Relaxed structures: FeNi5B6

One point defect at a time was put into FeNi5B6: B vacancy (site 2 of 4); Fe-on-Ni antisite (site 2 of 3). The perfect cell has 36 atoms. Its lattice was held, and the atoms relaxed.

A neutral B vacancy (site 2 of 4) in FeNi5B6 (Amm2), 36-atom cell, spin-polarized, relaxed in r2SCAN:
{"group": "Amm2", "cell": {"a": 8.909, "b": 8.741, "c": 7.313}, "sites": [["B", "2a", 0, 0, 0.4323], ["B", "4c", 0.1685, 0, 0.5697], ["B", "4c", 0.3403, 0, 0.4341], ["B", "4d", 0, 0.1665, 0.9298], ["B", "4e", 0.5, 0.1708, 0.0692], ["B", "8f", 0.166, 0.1673, 0.0684], ["B", "8f", 0.3358, 0.1671, 0.93], ["Fe", "2a", 0, 0, 0.1426], ["Fe", "4d", 0, 0.1669, 0.6441], ["Ni", "2b", 0.5, 0, 0.8604], ["Ni", "4c", 0.1733, 0, 0.8551], ["Ni", "4c", 0.332, 0, 0.1476], ["Ni", "4e", 0.5, 0.1626, 0.3528], ["Ni", "8f", 0.1707, 0.1647, 0.3565], ["Ni", "8f", 0.3307, 0.1674, 0.6428]]}

A neutral B vacancy (site 2 of 4) in FeNi5B6 (Amm2), 36-atom cell, spin-polarized, relaxed in PBEsol:
{"group": "Amm2", "cell": {"a": 8.953, "b": 8.614, "c": 7.284}, "sites": [["B", "2a", 0, 0, 0.4303], ["B", "4c", 0.1676, 0, 0.5708], ["B", "4c", 0.3406, 0, 0.4349], ["B", "4d", 0, 0.1667, 0.9271], ["B", "4e", 0.5, 0.1711, 0.07], ["B", "8f", 0.1656, 0.1679, 0.0698], ["B", "8f", 0.336, 0.1672, 0.9307], ["Fe", "2a", 0, 0, 0.1391], ["Fe", "4d", 0, 0.167, 0.6417], ["Ni", "2b", 0.5, 0, 0.859], ["Ni", "4c", 0.1718, 0, 0.8554], ["Ni", "4c", 0.3326, 0, 0.1482], ["Ni", "4e", 0.5, 0.1628, 0.3527], ["Ni", "8f", 0.1692, 0.1647, 0.3559], ["Ni", "8f", 0.3308, 0.1667, 0.6438]]}

A neutral Fe-on-Ni antisite (site 2 of 3) in FeNi5B6 (Amm2), 36-atom cell, spin-polarized, relaxed in r2SCAN:
{"group": "Amm2", "cell": {"a": 8.909, "b": 8.741, "c": 7.313}, "sites": [["B", "2a", 0, 0, 0.4305], ["B", "2b", 0.5, 0, 0.5716], ["B", "4c", 0.165, 0, 0.5692], ["B", "4c", 0.3352, 0, 0.4329], ["B", "4d", 0, 0.1664, 0.9291], ["B", "4e", 0.5, 0.1654, 0.0682], ["B", "8f", 0.165, 0.1669, 0.0686], ["B", "8f", 0.3347, 0.1654, 0.9314], ["Fe", "2a", 0, 0, 0.1431], ["Fe", "2b", 0.5, 0, 0.8575], ["Fe", "4d", 0, 0.167, 0.6428], ["Ni", "4c", 0.1708, 0, 0.8548], ["Ni", "4c", 0.3307, 0, 0.147], ["Ni", "4e", 0.5, 0.1667, 0.3523], ["Ni", "8f", 0.1704, 0.166, 0.3563], ["Ni", "8f", 0.331, 0.1682, 0.6449]]}

A neutral Fe-on-Ni antisite (site 2 of 3) in FeNi5B6 (Amm2), 36-atom cell, spin-polarized, relaxed in PBEsol:
{"group": "Amm2", "cell": {"a": 8.953, "b": 8.614, "c": 7.284}, "sites": [["B", "2a", 0, 0, 0.4271], ["B", "2b", 0.5, 0, 0.5768], ["B", "4c", 0.1645, 0, 0.5693], ["B", "4c", 0.335, 0, 0.4335], ["B", "4d", 0, 0.1665, 0.9267], ["B", "4e", 0.5, 0.1653, 0.0686], ["B", "8f", 0.1647, 0.167, 0.0694], ["B", "8f", 0.3349, 0.1635, 0.9313], ["Fe", "2a", 0, 0, 0.1398], ["Fe", "2b", 0.5, 0, 0.8586], ["Fe", "4d", 0, 0.1672, 0.6405], ["Ni", "4c", 0.1691, 0, 0.8539], ["Ni", "4c", 0.3325, 0, 0.1486], ["Ni", "4e", 0.5, 0.166, 0.354], ["Ni", "8f", 0.1691, 0.1663, 0.3554], ["Ni", "8f", 0.3321, 0.1688, 0.6458]]}
